Crystal record: WTiV2Si4 (Pmm2)

The starting structure is that of TiSi (Pmm2), with 1/2 of the Ti replaced by V and 1/4 of the Ti replaced by W in one ordered arrangement.

Method
Structure relaxed by PBEsol in the program VASP. Relaxed separately: the machine-learned potential MACE-MPA-0.

Computing times, on virtual CPUs of a shared server
Method | k-points | One run
PBEsol (VASP) | 13×5×8 | not given
r2SCAN (Quantum ESPRESSO) | 13×5×8 | 17 min on 6 CPUs
MACE-MPA-0 | n/a | under 1 s on 1 CPU
One run is the wall time to compute the 8-atom cell from scratch, at fixed geometry with those k-points, plus any analysis of its bands, orbitals and charges, which differs between methods.

The density of states is a broadened average over interpolated bands, and can be 20% or more from the value at the Fermi level itself.

Structure
The crystal is orthorhombic (Pmm2). Its primitive cell in extended XYZ format, in Å:
8
Lattice="0 0 3.0225 7.8078 0 0 0 4.6246 0" pbc="T T T"
Si 5.776 2.87 0
Si 2.031 2.87 0
Si 1.992 0.565 1.511
Si 5.815 0.565 1.511
Ti 0 2.227 1.511
V 3.904 4.538 0
V 3.904 2.217 1.511
W 0 4.524 0

Stability
At 0 K, MACE-MPA-0 finds it unstable, with imaginary vibration at the zone centre (down to 117i cm⁻¹).

Properties
Property | PBEsol | MACE-MPA-0
Formation energy (eV/atom) | −0.390 | −0.283
Volume per atom (Å³) | 13.64 | 13.67
Density of states at E_F (states/eV per atom) | 0.49 | n/a

It has no band gap in PBEsol.